Relaxed structures: Lu2ScAlO6

In Lu2ScAlO6, every Sc atom was replaced by Fe, Y or Bi. Each began in the structure of Lu2ScAlO6, and the atoms and the lattice relaxed within its symmetry.

Lu2YAlO6 (I4/m), held on the lattice of Lu2ScAlO6, relaxed in PBEsol (VASP):
{"group": "I4/m", "cell": {"a": 5.353, "c": 7.582}, "sites": [["Al", "2b", 0, 0, 0.5], ["Lu", "4d", 0, 0.5, 0.25], ["O", "4e", 0, 0, 0.2685], ["O", "8h", 0.145, 0.6826, 0.5], ["Y", "2a", 0, 0, 0]]}
